Relaxed structures: TeS2

Biaxial strain was applied to TeS2 in the (0001) plane. Positive strain is tensile. The atoms and the rest of the lattice relaxed, so that the only stress is the imposed one.

TeS2 (P-3m1), relaxed in rev-vdW-DF2 (Quantum ESPRESSO):
{"group": "P-3m1", "cell": {"a": 3.825, "c": 5.771}, "sites": [["S", "2d", "1/3", "2/3", 0.2715], ["Te", "1a", 0, 0, 0]]}

TeS2 (P-3m1), -3% biaxial strain in the (0001) plane, relaxed in r2SCAN+D3(BJ) (VASP):
{"group": "P-3m1", "cell": {"a": 3.676, "c": 6.017}, "sites": [["S", "2d", "1/3", "2/3", 0.2645], ["Te", "1a", 0, 0, 0]]}

TeS2 (P-3m1), -3% biaxial strain in the (0001) plane, relaxed in rev-vdW-DF2 (Quantum ESPRESSO):
{"group": "P-3m1", "cell": {"a": 3.71, "c": 5.938}, "sites": [["S", "2d", "1/3", "2/3", 0.2721], ["Te", "1a", 0, 0, 0]]}

TeS2 (P-3m1), -1.5% biaxial strain in the (0001) plane, relaxed in r2SCAN+D3(BJ) (VASP) (doubtful):
{"group": "P-3m1", "cell": {"a": 3.733, "c": 5.951}, "sites": [["S", "2d", "1/3", "2/3", 0.2633], ["Te", "1a", 0, 0, 0]]}

TeS2 (P-3m1), -1.5% biaxial strain in the (0001) plane, relaxed in rev-vdW-DF2 (Quantum ESPRESSO):
{"group": "P-3m1", "cell": {"a": 3.768, "c": 5.857}, "sites": [["S", "2d", "1/3", "2/3", 0.2717], ["Te", "1a", 0, 0, 0]]}

TeS2 (P-3m1), +1.5% biaxial strain in the (0001) plane, relaxed in r2SCAN+D3(BJ) (VASP):
{"group": "P-3m1", "cell": {"a": 3.846, "c": 5.797}, "sites": [["S", "2d", "1/3", "2/3", 0.262], ["Te", "1a", 0, 0, 0]]}

TeS2 (P-3m1), +1.5% biaxial strain in the (0001) plane, relaxed in rev-vdW-DF2 (Quantum ESPRESSO):
{"group": "P-3m1", "cell": {"a": 3.882, "c": 5.678}, "sites": [["S", "2d", "1/3", "2/3", 0.2717], ["Te", "1a", 0, 0, 0]]}

TeS2 (P-3m1), +3% biaxial strain in the (0001) plane, relaxed in r2SCAN+D3(BJ) (VASP):
{"group": "P-3m1", "cell": {"a": 3.903, "c": 5.707}, "sites": [["S", "2d", "1/3", "2/3", 0.2619], ["Te", "1a", 0, 0, 0]]}

TeS2 (P-3m1), +3% biaxial strain in the (0001) plane, relaxed in rev-vdW-DF2 (Quantum ESPRESSO):
{"group": "P-3m1", "cell": {"a": 3.94, "c": 5.578}, "sites": [["S", "2d", "1/3", "2/3", 0.2721], ["Te", "1a", 0, 0, 0]]}

TeS2 (P-3m1), +3% biaxial strain in the (0001) plane, other dimensions held, relaxed in r2SCAN+D3(BJ) (VASP):
{"group": "P-3m1", "cell": {"a": 3.903, "c": 5.876}, "sites": [["S", "2d", "1/3", "2/3", 0.2551], ["Te", "1a", 0, 0, 0]]}

TeS2 (P-3m1), +3% biaxial strain in the (0001) plane, other dimensions held, relaxed in rev-vdW-DF2 (Quantum ESPRESSO):
{"group": "P-3m1", "cell": {"a": 3.94, "c": 5.771}, "sites": [["S", "2d", "1/3", "2/3", 0.2637], ["Te", "1a", 0, 0, 0]]}
